Crystal record: GaBAsBi (R3m)

This crystal was derived from InBAsSb (R3m; itself made from InAs by substitution) by replacing In by Ga, then replacing Sb by Bi.

The geometry is from r2SCAN+rVV10 (VASP, 520 eV cutoff) under symmetry constraints. Values from rev-vdW-DF2 (VASP) follow a separate relaxation.

Computing times, on virtual CPUs of a shared Intel Xeon server
Method | k-points | One run
r2SCAN+rVV10 (VASP) | 12×12×12 | 3.2 min on 2 CPUs
rev-vdW-DF2 (VASP) | 12×12×12 | 2.4 min on 1 CPU
r2SCAN (VASP) | 12×12×12 | 5.2 min on 1 CPU
One run is the wall time to compute the 4-atom cell from scratch, at fixed geometry with those k-points, plus any analysis of its bands, orbitals and charges, which differs between methods.

A machine-learned potential finds that this structure, once disturbed, distorts and gains at least 60 meV per atom. The Fermi velocity is from interpolated bands, which at times puts it 10 to 20% too low. The density of states is a broadened average over interpolated bands, and can be 20% or more from the value at the Fermi level itself.

The crystal is trigonal (R3m). Its primitive cell in POSCAR format:
GaBAsBi
1.0
1.669 2.8908 0
-1.669 2.8908 0
0 -1.9272 8.6258
B As Ga Bi
1 1 1 1
Direct
0.1326 0.1326 0.3979
0.4898 0.4898 0.4695
0.5907 0.5907 0.772
0.0368 0.0368 0.1105

In r2SCAN+rVV10 it is unstable against its elements.

Property | Method and value
Formation energy (eV/atom) | r2SCAN+rVV10 gives 0.241, rev-vdW-DF2 gives 0.222
Volume per atom (Å³) | r2SCAN+rVV10 gives 20.81, rev-vdW-DF2 gives 21.24
Density of states at E_F (states/eV per atom) | r2SCAN+rVV10 gives 0.35, rev-vdW-DF2 gives 0.38
Mean Fermi velocity (10⁵ m/s) | r2SCAN+rVV10 gives 9.3, rev-vdW-DF2 gives 8.7

It has no band gap in r2SCAN+rVV10. With 16×16×16 k-points in place of 12×12×12, r2SCAN+rVV10 gives a mean Fermi velocity of 10.1 × 10⁵ m/s.